Relaxed structures: In4Ga2TeSe5

Sheets with different numbers of layers were taken from layered In4Ga2TeSe5, stacked as in the bulk. Each sheet stands free in vacuum, and its atoms and in-plane lattice relaxed.

In4Ga2TeSe5 (Cm), relaxed in PBE+D3(BJ) (GPAW):
{"group": "Cm", "cell": {"a": 16.66, "b": 3.988, "c": 12.372, "beta": 124.05}, "sites": [["Ga", "2a", 0.1849, 0, 0.7043], ["Ga", "2a", 0.3502, 0.5, 0.039], ["In", "2a", 0.0142, 0.5, 0.367], ["In", "2a", 0.1649, 0.5, 0.3326], ["In", "2a", 0.3236, 0, 0.6633], ["In", "2a", 0.4945, 0.5, 0.0111], ["Se", "2a", 0.0713, 0.5, 0.6183], ["Se", "2a", 0.1798, 0, 0.2061], ["Se", "2a", 0.2375, 0, 0.9393], ["Se", "2a", 0.3436, 0.5, 0.5389], ["Se", "2a", 0.3859, 0.5, 0.2645], ["Te", "2a", 0.0188, 0.5, 0.8733]]}

In4Ga2TeSe5 (Cm), relaxed in optB88-vdW (SIESTA):
{"group": "Cm", "cell": {"a": 17.079, "b": 4.09, "c": 12.698, "beta": 124.1}, "sites": [["Ga", "2a", 0.1862, 0, 0.7044], ["Ga", "2a", 0.3512, 0.5, 0.0382], ["In", "2a", 0.014, 0.5, 0.367], ["In", "2a", 0.1635, 0.5, 0.3334], ["In", "2a", 0.3238, 0, 0.6639], ["In", "2a", 0.4943, 0.5, 0.0104], ["Se", "2a", 0.0736, 0.5, 0.6182], ["Se", "2a", 0.1775, 0, 0.2081], ["Se", "2a", 0.2396, 0, 0.9384], ["Se", "2a", 0.3412, 0.5, 0.539], ["Se", "2a", 0.387, 0.5, 0.2625], ["Te", "2a", 0.0173, 0.5, 0.8742]]}

A sheet of In4Ga2TeSe5 (Cm), 1 layer, relaxed in r2SCAN+D3(BJ) (VASP):
12
Lattice="10.5044 -0.0013 0 -0.7524 3.9052 0 0 0 18.4355" pbc="T T F"
Te 9.013 1.737 6.481
Se 2.27 0.437 6.621
Se 5.24 3.035 6.685
In 2.986 2.6 7.909
In 0.075 0.015 8.02
In 6.708 1.292 8.008
Ga 0.014 0.003 10.641
Ga 6.782 1.307 10.628
In 2.969 2.597 10.678
Se 9.006 1.735 11.67
Se 5.387 3.063 11.773
Se 2.106 0.406 11.919

A sheet of In4Ga2TeSe5 (Cm), 1 layer, relaxed in PBE+D3(BJ) (GPAW):
12
Lattice="10.5122 -0.0031 0 -0.7536 3.9115 0 0 0 18.4355" pbc="T T F"
Te 9.022 1.738 6.467
Se 2.269 0.437 6.593
Se 5.248 3.039 6.656
In 2.989 2.604 7.903
In 0.077 0.015 8.019
In 6.713 1.293 8.003
Ga 0.014 0.003 10.642
Ga 6.778 1.306 10.627
In 2.972 2.601 10.673
Se 9.011 1.736 11.704
Se 5.38 3.065 11.803
Se 2.12 0.409 11.942

A sheet of In4Ga2TeSe5 (Cm), 1 layer, relaxed in optB88-vdW (SIESTA):
12
Lattice="10.7428 -0.0041 0 -0.7705 3.9991 0 0 0 18.4355" pbc="T T F"
Te 9.218 1.776 6.434
Se 2.326 0.448 6.576
Se 5.359 3.106 6.634
In 3.056 2.663 7.894
In 0.072 0.014 7.989
In 6.863 1.322 7.982
Ga 6.931 1.335 10.646
Ga 0.012 0.002 10.654
In 3.039 2.659 10.703
Se 9.208 1.774 11.724
Se 5.501 3.134 11.829
Se 2.16 0.416 11.966

A sheet of In4Ga2TeSe5 (Cm), 2 layers, relaxed in r2SCAN+D3(BJ) (VASP):
24
Lattice="10.5105 -0.0017 0 -0.753 3.9082 0 0 0 26.7103" pbc="T T F"
Te 9.014 1.737 6.409
Se 2.272 0.438 6.54
Se 5.242 3.037 6.616
In 2.983 2.601 7.831
In 0.078 0.015 7.939
In 6.709 1.293 7.938
Ga 0.022 0.004 10.559
Ga 6.783 1.307 10.558
In 2.965 2.598 10.599
Se 9.018 1.737 11.583
Se 5.379 3.063 11.694
Se 2.109 0.406 11.839
Te 7.555 3.482 14.862
Se 4.515 0.87 15.011
Se 0.783 2.178 14.981
In 2.266 0.436 16.251
In 5.227 3.034 16.342
In 9.113 1.756 16.401
In 2.242 0.432 19.022
Ga 9.044 1.742 19.013
Ga 5.297 3.047 18.966
Se 7.518 3.475 20.023
Se 4.662 0.898 20.112
Se 0.636 2.149 20.273

A sheet of In4Ga2TeSe5 (Cm), 2 layers, relaxed in PBE+D3(BJ) (GPAW):
24
Lattice="10.5184 -0.0037 0 -0.7543 3.9151 0 0 0 26.7103" pbc="T T F"
Te 9.021 1.738 6.47
Se 2.271 0.438 6.582
Se 5.253 3.042 6.664
In 2.985 2.605 7.896
In 0.081 0.016 8.01
In 6.715 1.294 8.011
Ga 0.018 0.004 10.632
Ga 6.778 1.306 10.634
In 2.966 2.602 10.665
Se 9.023 1.738 11.692
Se 5.367 3.064 11.799
Se 2.123 0.409 11.929
Te 7.563 3.487 14.772
Se 4.522 0.871 14.908
Se 0.778 2.18 14.884
In 2.266 0.437 16.171
In 9.117 1.756 16.329
In 5.231 3.038 16.261
In 2.25 0.433 18.944
Ga 9.054 1.744 18.946
Ga 5.296 3.051 18.89
Se 7.523 3.48 19.986
Se 4.658 0.897 20.068
Se 0.653 2.156 20.222

A sheet of In4Ga2TeSe5 (Cm), 2 layers, relaxed in optB88-vdW (SIESTA):
24
Lattice="10.7689 -0.0038 0 -0.7722 4.0082 0 0 0 26.7103" pbc="T T F"
Te 9.241 1.78 6.334
Se 2.337 0.45 6.468
Se 5.373 3.114 6.538
In 3.063 2.669 7.788
In 0.08 0.015 7.877
In 6.881 1.326 7.88
Ga 0.018 0.003 10.542
Ga 6.944 1.338 10.546
In 3.038 2.664 10.599
Se 9.237 1.78 11.608
Se 5.501 3.138 11.722
Se 2.165 0.417 11.859
Te 7.741 3.57 14.845
Se 4.623 0.891 14.987
Se 0.807 2.234 14.965
In 2.323 0.447 16.266
In 5.356 3.11 16.343
In 9.331 1.798 16.399
Ga 5.423 3.123 19.013
In 2.3 0.443 19.079
Ga 9.262 1.784 19.058
Se 7.699 3.562 20.105
Se 4.769 0.919 20.195
Se 0.656 2.205 20.348
